Relaxed structures: CdSe

Films of CdSe with (110) faces were cut to different thicknesses. Each has the bulk's composition, and bare surfaces. The in-plane lattice was held at the bulk's, and all atoms relaxed.

The (110) surface of CdSe (F-43m), 4.4 Å film, relaxed in r2SCAN:
4
Lattice="6.1337 0 0 0 4.3372 0 0 0 15.1928" pbc="T T F"
Se 1.765 0 6.304
Cd 2.836 2.169 7.262
Cd 5.902 0 7.931
Se 4.831 2.169 8.889

The (110) surface of CdSe (F-43m), 6.6 Å film, relaxed in r2SCAN:
6
Lattice="6.1337 0 0 0 4.3372 0 0 0 17.3855" pbc="T T F"
Se 1.549 0 6.369
Cd 2.829 2.169 6.952
Cd 0.251 0 8.693
Se 4.792 2.169 8.693
Cd 2.829 2.169 10.433
Se 1.549 0 11.016

The (110) surface of CdSe (F-43m), 8.8 Å film, relaxed in r2SCAN:
8
Lattice="6.1337 0 0 0 4.3372 0 0 0 19.5783" pbc="T T F"
Se 1.577 0 6.334
Cd 2.767 2.169 7.109
Cd 0.125 0 8.512
Se 4.731 2.169 8.816
Se 1.664 0 10.762
Cd 3.192 2.169 11.066
Cd 5.834 0 12.469
Se 4.644 2.169 13.245

The (110) surface of CdSe (F-43m), 11.0 Å film, relaxed in r2SCAN:
10
Lattice="6.1337 0 0 0 4.3372 0 0 0 21.771" pbc="T T F"
Se 1.51 0 6.376
Cd 2.737 2.169 7.058
Cd 0.141 0 8.626
Se 4.725 2.169 8.736
Se 1.608 0 10.886
Cd 3.167 2.169 10.886
Se 4.725 2.169 13.035
Cd 0.141 0 13.145
Cd 2.737 2.169 14.713
Se 1.51 0 15.395
